Tetragonal Ba2MgAg3Sn4 from first principles

The starting structure is a calculated one from the Alexandria database (agm004525950).

Structure relaxed by r2SCAN in the program VASP. Relaxed separately: PBEsol (Quantum ESPRESSO), the machine-learned potential PET-OMat-S and BEEF-vdW (VASP).

Computing times, on virtual CPUs of a shared Intel Xeon server
Method | k-points | One run
r2SCAN (VASP) | 7×7×3 | not given
r2SCAN (GPAW) | 7×7×3 | 9.2 min on 8 CPUs
PBEsol (Quantum ESPRESSO) | 7×7×3 | not given
BEEF-vdW (VASP) | 7×7×3 | not given
LAK (VASP) | 7×7×3 | not given
PET-OMat-S | n/a | under 1 s on 1 CPU
One run is the wall time to compute the 10-atom cell from scratch, at fixed geometry with those k-points, plus any analysis of its bands, orbitals and charges, which differs between methods.

BEEF-vdW is a GGA with nonlocal correlation for dispersion forces, fitted with surface chemistry in mind. The density of states is a broadened average over interpolated bands, and can be 20% or more from the value at the Fermi level itself.

Tetragonal, P-4m2 (No. 115), with a = 4.769 Å, c = 12.019 Å
Mg 1a (0, 0, 0)
Ag 1b (1/2, 1/2, 0), 2g (1/2, 0, 0.3661)
Sn 1c (1/2, 1/2, 1/2), 1d (0, 0, 1/2), 2g (1/2, 0, 0.1344)
Ba 2g (0, 1/2, 0.2507)

Formation energy (eV/atom): r2SCAN gives −0.455, PBEsol gives −0.464, PET-OMat-S gives −0.437, BEEF-vdW gives −0.401
Volume per atom (Å³): r2SCAN gives 27.34, PBEsol gives 26.24, PET-OMat-S gives 28.02, BEEF-vdW gives 28.71
Bulk modulus (GPa): PET-OMat-S gives 46
Density of states at E_F (states/eV per atom): r2SCAN gives 0.43, PBEsol gives 0.43, BEEF-vdW gives 0.47

It has no band gap in r2SCAN.

At 0 K, PET-OMat-S finds no imaginary vibration in a supercell of 40 atoms.